Relaxed structures: Mg3Cd3S4Te2

In Mg3Cd3S4Te2, one Te atom in 8 (next to 3 Cd and 1 Mg) was replaced by As, Br or Sb. All runs used one cell of 48 atoms, in which the atoms and the lattice relaxed.

Mg3Cd3S4Te2 (P3m1), relaxed in r2SCAN+D3(BJ):
{"group": "P3m1", "cell": {"a": 4.224, "c": 20.813}, "sites": [["Cd", "1b", "1/3", "2/3", 0.1748], ["Cd", "1b", "1/3", "2/3", 0.6715], ["Cd", "1c", "2/3", "1/3", 0.8299], ["Mg", "1a", 0, 0, 0.0199], ["Mg", "1a", 0, 0, 0.4779], ["Mg", "1c", "2/3", "1/3", 0.3285], ["S", "1a", 0, 0, 0.1368], ["S", "1b", "1/3", "2/3", 0.2969], ["S", "1b", "1/3", "2/3", 0.7923], ["S", "1c", "2/3", "1/3", 0.4457], ["Te", "1a", 0, 0, 0.611], ["Te", "1c", "2/3", "1/3", 0.965]]}

As substituting for Te (next to 3 Cd and 1 Mg) in Mg3Cd3S4Te2 (P3m1), 1 in 8, spin-polarized, relaxed in r2SCAN:
{"group": "P3m1", "cell": {"a": 8.437, "c": 20.96}, "sites": [["As", "1a", 0, 0, 0.3922], ["Cd", "1b", "1/3", "2/3", 0.1736], ["Cd", "1c", "2/3", "1/3", 0.3292], ["Cd", "1c", "2/3", "1/3", 0.8248], ["Cd", "3d", 0.1519, 0.3039, 0.3303], ["Cd", "3d", 0.1667, 0.3335, 0.8245], ["Cd", "3d", 0.3329, 0.1664, 0.1697], ["Mg", "1a", 0, 0, 0.5167], ["Mg", "1a", 0, 0, 0.9798], ["Mg", "1b", "1/3", "2/3", 0.6705], ["Mg", "3d", 0.0023, 0.5011, 0.9804], ["Mg", "3d", 0.333, 0.1665, 0.6703], ["Mg", "3d", 0.5006, 0.0012, 0.5212], ["S", "1a", 0, 0, 0.8633], ["S", "1b", "1/3", "2/3", 0.5536], ["S", "1c", "2/3", "1/3", 0.2087], ["S", "1c", "2/3", "1/3", 0.7031], ["S", "3d", 0.0004, 0.5002, 0.8638], ["S", "3d", 0.1657, 0.3314, 0.2097], ["S", "3d", 0.1667, 0.3335, 0.7029], ["S", "3d", 0.333, 0.1665, 0.5534], ["Te", "1b", "1/3", "2/3", 0.038], ["Te", "3d", 0.0059, 0.503, 0.3874], ["Te", "3d", 0.3335, 0.1668, 0.0353]]}

As substituting for Te (next to 3 Cd and 1 Mg) in Mg3Cd3S4Te2 (P3m1), 1 in 8, spin-polarized, relaxed in PBEsol:
{"group": "P3m1", "cell": {"a": 8.382, "c": 20.825}, "sites": [["As", "1a", 0, 0, 0.3915], ["Cd", "1b", "1/3", "2/3", 0.1742], ["Cd", "1c", "2/3", "1/3", 0.3297], ["Cd", "1c", "2/3", "1/3", 0.8248], ["Cd", "3d", 0.1519, 0.3037, 0.3297], ["Cd", "3d", 0.1667, 0.3334, 0.8244], ["Cd", "3d", 0.3333, 0.1667, 0.1705], ["Mg", "1a", 0, 0, 0.5164], ["Mg", "1a", 0, 0, 0.9799], ["Mg", "1b", "1/3", "2/3", 0.6708], ["Mg", "3d", 0.0024, 0.5012, 0.9803], ["Mg", "3d", 0.3331, 0.1665, 0.6706], ["Mg", "3d", 0.5006, 0.0012, 0.5209], ["S", "1a", 0, 0, 0.8626], ["S", "1b", "1/3", "2/3", 0.5533], ["S", "1c", "2/3", "1/3", 0.2092], ["S", "1c", "2/3", "1/3", 0.7033], ["S", "3d", 0.0004, 0.5002, 0.863], ["S", "3d", 0.1657, 0.3314, 0.2096], ["S", "3d", 0.1667, 0.3334, 0.7032], ["S", "3d", 0.3329, 0.1664, 0.5532], ["Te", "1b", "1/3", "2/3", 0.0392], ["Te", "3d", 0.0072, 0.5036, 0.3866], ["Te", "3d", 0.3337, 0.1669, 0.0365]]}

As substituting for Te (next to 3 Cd and 1 Mg) in Mg3Cd3S4Te2 (P3m1), 1 in 8, spin-polarized, relaxed in r2SCAN+D3(BJ):
{"group": "P3m1", "cell": {"a": 8.388, "c": 20.851}, "sites": [["As", "1a", 0, 0, 0.3929], ["Cd", "1b", "1/3", "2/3", 0.174], ["Cd", "1c", "2/3", "1/3", 0.3293], ["Cd", "1c", "2/3", "1/3", 0.8248], ["Cd", "3d", 0.1516, 0.3032, 0.3303], ["Cd", "3d", 0.1668, 0.3335, 0.8243], ["Cd", "3d", 0.333, 0.1665, 0.1696], ["Mg", "1a", 0, 0, 0.5171], ["Mg", "1a", 0, 0, 0.9797], ["Mg", "1b", "1/3", "2/3", 0.6704], ["Mg", "3d", 0.0027, 0.5013, 0.9803], ["Mg", "3d", 0.3331, 0.1666, 0.6703], ["Mg", "3d", 0.5006, 0.0011, 0.5213], ["S", "1a", 0, 0, 0.8631], ["S", "1b", "1/3", "2/3", 0.5535], ["S", "1c", "2/3", "1/3", 0.2087], ["S", "1c", "2/3", "1/3", 0.703], ["S", "3d", 0.0005, 0.5003, 0.8637], ["S", "3d", 0.1656, 0.3312, 0.2098], ["S", "3d", 0.1667, 0.3335, 0.7026], ["S", "3d", 0.3331, 0.1665, 0.5534], ["Te", "1b", "1/3", "2/3", 0.0385], ["Te", "3d", 0.0064, 0.5032, 0.3876], ["Te", "3d", 0.3336, 0.1668, 0.0353]]}

Br substituting for Te (next to 3 Cd and 1 Mg) in Mg3Cd3S4Te2 (P3m1), 1 in 8, relaxed in r2SCAN:
{"group": "P3m1", "cell": {"a": 8.483, "c": 20.981}, "sites": [["Br", "1a", 0, 0, 0.396], ["Cd", "1b", "1/3", "2/3", 0.1693], ["Cd", "1c", "2/3", "1/3", 0.3241], ["Cd", "1c", "2/3", "1/3", 0.8248], ["Cd", "3d", 0.1667, 0.3334, 0.8255], ["Cd", "3d", 0.1732, 0.3463, 0.328], ["Cd", "3d", 0.3323, 0.1661, 0.1683], ["Mg", "1a", 0, 0, 0.5238], ["Mg", "1a", 0, 0, 0.9784], ["Mg", "1b", "1/3", "2/3", 0.6729], ["Mg", "3d", 0.0004, 0.5002, 0.9786], ["Mg", "3d", 0.0006, 0.5003, 0.5251], ["Mg", "3d", 0.3324, 0.1662, 0.6723], ["S", "1a", 0, 0, 0.8621], ["S", "1b", "1/3", "2/3", 0.5548], ["S", "1c", "2/3", "1/3", 0.2061], ["S", "1c", "2/3", "1/3", 0.7014], ["S", "3d", 0.1654, 0.3308, 0.2097], ["S", "3d", 0.1666, 0.3333, 0.7023], ["S", "3d", 0.3313, 0.1656, 0.5538], ["S", "3d", 0.5001, 0.0003, 0.8621], ["Te", "1b", "1/3", "2/3", 0.0346], ["Te", "3d", 0.3331, 0.1666, 0.0341], ["Te", "3d", 0.503, 0.006, 0.3909]]}

Br substituting for Te (next to 3 Cd and 1 Mg) in Mg3Cd3S4Te2 (P3m1), 1 in 8, relaxed in PBEsol:
{"group": "P3m1", "cell": {"a": 8.434, "c": 20.808}, "sites": [["Br", "1a", 0, 0, 0.3928], ["Cd", "1b", "1/3", "2/3", 0.1707], ["Cd", "1c", "2/3", "1/3", 0.3234], ["Cd", "1c", "2/3", "1/3", 0.8246], ["Cd", "3d", 0.1667, 0.3334, 0.8254], ["Cd", "3d", 0.174, 0.3481, 0.3282], ["Cd", "3d", 0.3319, 0.166, 0.1691], ["Mg", "1a", 0, 0, 0.5226], ["Mg", "1a", 0, 0, 0.9782], ["Mg", "1b", "1/3", "2/3", 0.6734], ["Mg", "3d", 0.0005, 0.5003, 0.5254], ["Mg", "3d", 0.0008, 0.5004, 0.9786], ["Mg", "3d", 0.3321, 0.166, 0.6726], ["S", "1a", 0, 0, 0.8611], ["S", "1b", "1/3", "2/3", 0.5545], ["S", "1c", "2/3", "1/3", 0.2056], ["S", "1c", "2/3", "1/3", 0.7013], ["S", "3d", 0.1654, 0.3307, 0.2098], ["S", "3d", 0.1667, 0.3333, 0.7025], ["S", "3d", 0.3308, 0.1654, 0.5532], ["S", "3d", 0.5002, 0.0003, 0.8613], ["Te", "1b", "1/3", "2/3", 0.0363], ["Te", "3d", 0.333, 0.1665, 0.0352], ["Te", "3d", 0.5038, 0.0076, 0.3905]]}

Br substituting for Te (next to 3 Cd and 1 Mg) in Mg3Cd3S4Te2 (P3m1), 1 in 8, relaxed in r2SCAN+D3(BJ):
{"group": "P3m1", "cell": {"a": 8.433, "c": 20.869}, "sites": [["Br", "1a", 0, 0, 0.3964], ["Cd", "1b", "1/3", "2/3", 0.1694], ["Cd", "1c", "2/3", "1/3", 0.3241], ["Cd", "1c", "2/3", "1/3", 0.8246], ["Cd", "3d", 0.1667, 0.3334, 0.8253], ["Cd", "3d", 0.1723, 0.3447, 0.3283], ["Cd", "3d", 0.3321, 0.166, 0.1682], ["Mg", "1a", 0, 0, 0.5241], ["Mg", "1a", 0, 0, 0.9782], ["Mg", "1b", "1/3", "2/3", 0.6729], ["Mg", "3d", 0.0005, 0.5003, 0.9784], ["Mg", "3d", 0.0006, 0.5003, 0.5252], ["Mg", "3d", 0.3324, 0.1662, 0.6723], ["S", "1a", 0, 0, 0.8619], ["S", "1b", "1/3", "2/3", 0.5548], ["S", "1c", "2/3", "1/3", 0.206], ["S", "1c", "2/3", "1/3", 0.7011], ["S", "3d", 0.1654, 0.3308, 0.2097], ["S", "3d", 0.1666, 0.3333, 0.7021], ["S", "3d", 0.3313, 0.1657, 0.5538], ["S", "3d", 0.5002, 0.0003, 0.8619], ["Te", "1b", "1/3", "2/3", 0.0348], ["Te", "3d", 0.3331, 0.1666, 0.0341], ["Te", "3d", 0.503, 0.006, 0.3913]]}

Sb substituting for Te (next to 3 Cd and 1 Mg) in Mg3Cd3S4Te2 (P3m1), 1 in 8, spin-polarized, relaxed in r2SCAN:
{"group": "P3m1", "cell": {"a": 8.457, "c": 21.063}, "sites": [["Cd", "1b", "1/3", "2/3", 0.1682], ["Cd", "1c", "2/3", "1/3", 0.33], ["Cd", "1c", "2/3", "1/3", 0.8257], ["Cd", "3d", 0.1598, 0.3197, 0.3261], ["Cd", "3d", 0.1666, 0.3333, 0.825], ["Cd", "3d", 0.3346, 0.1673, 0.1691], ["Mg", "1a", 0, 0, 0.5248], ["Mg", "1a", 0, 0, 0.98], ["Mg", "1b", "1/3", "2/3", 0.6713], ["Mg", "3d", 0.3345, 0.1673, 0.6721], ["Mg", "3d", 0.5001, 0.0003, 0.9797], ["Mg", "3d", 0.5002, 0.0005, 0.5219], ["S", "1a", 0, 0, 0.8638], ["S", "1b", "1/3", "2/3", 0.5546], ["S", "1c", "2/3", "1/3", 0.2093], ["S", "1c", "2/3", "1/3", 0.7047], ["S", "3d", 0.0003, 0.5001, 0.8637], ["S", "3d", 0.1667, 0.3334, 0.7038], ["S", "3d", 0.1671, 0.3342, 0.2065], ["S", "3d", 0.3357, 0.1678, 0.5559], ["Sb", "1a", 0, 0, 0.3928], ["Te", "1b", "1/3", "2/3", 0.0343], ["Te", "3d", 0.0052, 0.5026, 0.388], ["Te", "3d", 0.3337, 0.1668, 0.035]]}

Sb substituting for Te (next to 3 Cd and 1 Mg) in Mg3Cd3S4Te2 (P3m1), 1 in 8, spin-polarized, relaxed in PBEsol:
{"group": "P3m1", "cell": {"a": 8.396, "c": 20.941}, "sites": [["Cd", "1b", "1/3", "2/3", 0.1688], ["Cd", "1c", "2/3", "1/3", 0.3298], ["Cd", "1c", "2/3", "1/3", 0.8258], ["Cd", "3d", 0.1597, 0.3194, 0.3253], ["Cd", "3d", 0.1666, 0.3332, 0.8249], ["Cd", "3d", 0.335, 0.1675, 0.1696], ["Mg", "1a", 0, 0, 0.5256], ["Mg", "1a", 0, 0, 0.9797], ["Mg", "1b", "1/3", "2/3", 0.6717], ["Mg", "3d", 0.3347, 0.1673, 0.6727], ["Mg", "3d", 0.5001, 0.0003, 0.9793], ["Mg", "3d", 0.5002, 0.0004, 0.5219], ["S", "1a", 0, 0, 0.863], ["S", "1b", "1/3", "2/3", 0.5543], ["S", "1c", "2/3", "1/3", 0.2096], ["S", "1c", "2/3", "1/3", 0.7051], ["S", "3d", 0.0004, 0.5002, 0.8628], ["S", "3d", 0.1667, 0.3334, 0.704], ["S", "3d", 0.167, 0.334, 0.2065], ["S", "3d", 0.3358, 0.1679, 0.5557], ["Sb", "1a", 0, 0, 0.3929], ["Te", "1b", "1/3", "2/3", 0.0355], ["Te", "3d", 0.0059, 0.503, 0.3873], ["Te", "3d", 0.3337, 0.1669, 0.0362]]}

Sb substituting for Te (next to 3 Cd and 1 Mg) in Mg3Cd3S4Te2 (P3m1), 1 in 8, spin-polarized, relaxed in r2SCAN+D3(BJ):
{"group": "P3m1", "cell": {"a": 8.406, "c": 20.954}, "sites": [["Cd", "1b", "1/3", "2/3", 0.1683], ["Cd", "1c", "2/3", "1/3", 0.3302], ["Cd", "1c", "2/3", "1/3", 0.8256], ["Cd", "3d", 0.1595, 0.3191, 0.326], ["Cd", "3d", 0.1666, 0.3332, 0.8248], ["Cd", "3d", 0.3348, 0.1674, 0.1691], ["Mg", "1a", 0, 0, 0.5253], ["Mg", "1a", 0, 0, 0.9799], ["Mg", "1b", "1/3", "2/3", 0.6712], ["Mg", "3d", 0.3346, 0.1673, 0.6722], ["Mg", "3d", 0.5001, 0.0003, 0.9795], ["Mg", "3d", 0.5002, 0.0004, 0.522], ["S", "1a", 0, 0, 0.8637], ["S", "1b", "1/3", "2/3", 0.5545], ["S", "1c", "2/3", "1/3", 0.2095], ["S", "1c", "2/3", "1/3", 0.7046], ["S", "3d", 0.0003, 0.5002, 0.8635], ["S", "3d", 0.1667, 0.3334, 0.7036], ["S", "3d", 0.1671, 0.3341, 0.2065], ["S", "3d", 0.3358, 0.1679, 0.5558], ["Sb", "1a", 0, 0, 0.3935], ["Te", "1b", "1/3", "2/3", 0.0344], ["Te", "3d", 0.0057, 0.5028, 0.3883], ["Te", "3d", 0.3337, 0.1668, 0.0351]]}
